Relaxed structures: BiPN2Cl4

In BiPN2Cl4, every Bi atom was replaced by As or Sb. Each began in the structure of BiPN2Cl4, and the atoms and the lattice relaxed within its symmetry.

SbPN2Cl4 (Cm), held on the lattice of BiPN2Cl4, relaxed in PBE+D3(BJ) (VASP):
{"group": "Cm", "cell": {"a": 6.619, "b": 11.34, "c": 5.338, "beta": 90.97}, "sites": [["Cl", "4b", 0.1959, 0.362, 0.5938], ["Cl", "4b", 0.3273, 0.1588, 0.0918], ["N", "2a", 0.0864, 0, 0.631], ["N", "2a", 0.3752, 0.5, 0.1906], ["P", "2a", 0.3721, 0.5, 0.4898], ["Sb", "2a", 0.1199, 0, 0.9954]]}
